Relaxed structures: GeSi3O8

The amount of P in GeSi3O8 was varied, by putting it in place of one O atom (site 1 of 4) in cells of 24 and 12 atoms. In each cell the atoms and the lattice relaxed.

P substituting for O (site 1 of 4) in GeSi3O8 (P2/m), 6.25% P, spin-polarized, relaxed in PBEsol (Quantum ESPRESSO):
24
Lattice="-4.3012 2.7318 0.0942 4.3012 2.7318 -0.0942 0.1921 2.7318 -10.0311" pbc="T T T"
Si 0.112 2.732 -9.787
Si 0.069 5.464 -9.797
O -0.719 4.086 -9.005
O -0.719 6.841 -9.005
O 1.426 5.464 -8.581
O -2.864 5.464 -8.487
Si 2.293 4.081 -7.769
Si -2.008 4.114 -7.675
O 3.121 5.464 -7.058
O -1.136 5.464 -6.945
O 1.141 4.077 -6.413
O -3.16 4.118 -6.319
Ge 0.084 2.732 -5.625
Ge 0.245 5.464 -5.447
O 3.754 4.13 -4.716
O -0.547 4.065 -4.622
P -2.465 2.732 -3.43
O 1.271 2.732 -2.686
Si 1.942 4.022 -1.854
Si -2.359 4.173 -1.76
O 2.991 2.732 -1.187
O -1.424 2.732 -1.021
O 0.725 1.359 -0.608
O 0.725 4.105 -0.608

P substituting for O (site 1 of 4) in GeSi3O8 (P2/m), 12.5% P, relaxed in PBEsol (Quantum ESPRESSO):
12
Lattice="0 2.6975 0 -4.2714 0 0.0423 -0.0863 0 11.7726" pbc="T T T"
Si -0.069 0 0.464
O -0.887 1.349 1.266
O -3.024 0 1.782
Si -2.176 1.349 2.574
O -1.312 0 3.324
O -3.291 1.349 3.96
Ge -0.082 0 4.731
O -0.618 1.349 5.752
P -3.021 0 8.515
Si -2.356 1.349 10.186
O -1.411 0 10.932
O -3.584 1.349 11.475
